Relaxed structures: Sb2S3

In Sb2S3, one Sb atom in 16 (5-fold site) was replaced by Se or Pd. All runs used one cell of 40 atoms, in which the atoms and the lattice relaxed.

Se substituting for Sb (5-fold site) in Sb2S3 (Pnma), 1 in 16, relaxed in r2SCAN+rVV10:
40
Lattice="0 -7.6991 0 11.413 0 0.0098 0.0092 -3.8496 11.2026" pbc="T T T"
Sb 7.405 -4.831 0.534
Sb 7.405 -0.944 0.534
S 1.435 -4.806 0.67
S 1.435 -0.968 0.67
S 5.178 -4.816 1.535
S 5.178 -0.958 1.535
Sb 0.34 -6.737 1.895
Sb 0.339 -2.887 1.924
S 8.071 -6.737 2.236
S 8.088 -2.887 2.279
S 2.339 -6.737 3.466
Sb 5.891 -6.737 3.535
S 2.333 -2.887 3.476
Sb 5.999 -2.887 3.662
S 10.821 -8.661 4.243
S 10.821 -4.813 4.243
S 7.045 -8.645 4.975
S 7.045 -4.828 4.975
Sb 1.663 -8.666 5.209
Sb 1.663 -4.807 5.209
Sb 9.703 -6.737 6.015
Sb 9.705 -2.887 5.979
S 4.256 -2.887 6.264
S 4.252 -6.737 6.401
S 0.557 -6.737 6.987
S 0.557 -2.887 6.967
Sb 5.512 -8.694 7.373
Sb 5.512 -4.779 7.373
S 9.067 -8.666 7.759
S 9.067 -4.807 7.759
S 3.436 -8.864 9.045
S 3.436 -4.609 9.045
Sb 11.085 -8.659 9.282
Sb 11.085 -4.814 9.282
S 6.203 -6.737 9.791
S 6.379 -10.586 9.995
Se 4.044 -6.737 10.104
S 9.986 -6.737 10.528
S 10 -10.586 10.555
Sb 4.105 -10.586 10.934

Se substituting for Sb (5-fold site) in Sb2S3 (Pnma), 1 in 16, relaxed in rVV10:
40
Lattice="0 -7.8708 0 11.4535 0 0.0052 0.0046 -3.9354 11.2726" pbc="T T T"
Sb 7.45 -4.942 0.527
Sb 7.45 -0.961 0.527
S 1.447 -4.918 0.661
S 1.447 -0.985 0.661
S 5.17 -4.926 1.535
S 5.17 -0.977 1.535
Sb 0.317 -6.887 1.906
Sb 0.33 -2.952 1.936
S 8.141 -6.887 2.24
S 8.15 -2.952 2.26
S 2.398 -6.887 3.488
S 2.399 -2.952 3.492
Sb 5.905 -6.887 3.583
Sb 6.003 -2.952 3.68
S 10.853 -8.857 4.236
S 10.853 -4.917 4.236
S 7.092 -8.848 5.004
S 7.092 -4.926 5.004
Sb 1.698 -8.858 5.234
Sb 1.698 -4.916 5.234
Sb 9.716 -2.952 6.033
Sb 9.714 -6.887 6.062
S 4.272 -2.952 6.31
S 4.28 -6.887 6.396
S 0.57 -6.887 7.068
S 0.568 -2.952 7.058
Sb 5.536 -8.883 7.451
Sb 5.536 -4.891 7.451
S 9.046 -8.856 7.815
S 9.046 -4.918 7.815
S 3.376 -9.027 9.096
S 3.376 -4.747 9.096
Sb 11.144 -8.851 9.345
Sb 11.144 -4.923 9.345
S 6.233 -6.887 9.815
S 6.383 -10.822 9.974
Se 4.042 -6.887 10.219
S 10.03 -10.822 10.635
S 10.008 -6.887 10.612
Sb 4.08 -10.822 10.981

Pd substituting for Sb (5-fold site) in Sb2S3 (Pnma), 1 in 16, spin-polarized, relaxed in r2SCAN+rVV10:
40
Lattice="0 -7.6174 0 11.4831 0 -0.086 -0.0772 -3.8087 11.2099" pbc="T T T"
Sb 7.469 -4.738 0.23
Sb 7.469 -0.975 0.23
S 1.452 -4.773 0.695
S 1.452 -0.94 0.695
S 5.107 -4.554 1.07
S 5.107 -1.159 1.07
Sb 0.294 -6.665 1.915
Sb 0.342 -2.857 1.921
S 7.885 -6.665 2.058
S 8.061 -2.857 2.066
S 2.29 -6.665 3.481
S 2.33 -2.857 3.494
Sb 6.019 -2.857 3.507
Sb 5.95 -6.665 3.679
S 10.857 -8.575 4.161
S 10.857 -4.756 4.161
S 7.052 -8.573 4.861
S 7.052 -4.757 4.861
Sb 1.638 -8.568 5.226
Sb 1.638 -4.762 5.226
Sb 9.731 -6.665 5.918
Sb 9.732 -2.857 5.915
S 4.276 -6.665 6.255
S 4.119 -2.857 6.477
S 0.5 -6.665 7.008
S 0.5 -2.857 6.995
Sb 5.347 -8.555 7.587
Sb 5.347 -4.775 7.587
S 9.08 -8.571 7.681
S 9.08 -4.76 7.681
Sb 11.113 -8.571 9.185
S 3.434 -8.341 9.232
S 3.434 -4.99 9.232
Sb 11.113 -4.76 9.185
S 6.516 -6.665 9.676
S 6.227 -10.474 9.785
S 9.994 -10.474 10.454
S 10.035 -6.665 10.476
Pd 4.267 -6.665 10.739
Sb 3.952 -10.474 10.803

Pd substituting for Sb (5-fold site) in Sb2S3 (Pnma), 1 in 16, spin-polarized, relaxed in rVV10:
40
Lattice="0 -7.7876 0 11.5176 0 -0.0892 -0.0801 -3.8938 11.2719" pbc="T T T"
Sb 7.517 -4.845 0.249
Sb 7.517 -0.995 0.249
S 1.457 -4.894 0.676
S 1.457 -0.946 0.676
S 5.106 -4.654 1.112
S 5.106 -1.187 1.112
Sb 0.257 -6.814 1.919
Sb 0.339 -2.92 1.925
S 7.97 -6.814 2.081
S 8.129 -2.92 2.099
S 2.346 -6.814 3.479
S 2.407 -2.92 3.495
Sb 6.008 -2.92 3.531
Sb 5.949 -6.814 3.698
S 10.886 -8.773 4.138
S 10.886 -4.856 4.138
S 7.069 -8.757 4.903
S 7.069 -4.871 4.903
Sb 1.677 -8.758 5.233
Sb 1.677 -4.87 5.233
Sb 9.742 -2.92 5.948
Sb 9.734 -6.814 5.956
S 4.27 -6.814 6.274
S 4.134 -2.92 6.483
S 0.515 -6.814 7.074
S 0.516 -2.92 7.065
Sb 5.375 -8.745 7.627
Sb 5.375 -4.883 7.627
S 9.057 -8.76 7.72
S 9.057 -4.868 7.72
Sb 11.165 -8.761 9.234
Sb 11.165 -4.867 9.234
S 3.395 -8.522 9.287
S 3.395 -5.106 9.287
S 6.535 -6.814 9.699
S 6.254 -10.708 9.819
S 10.002 -10.708 10.519
S 10.056 -6.814 10.549
Pd 4.246 -6.814 10.819
Sb 3.932 -10.708 10.86
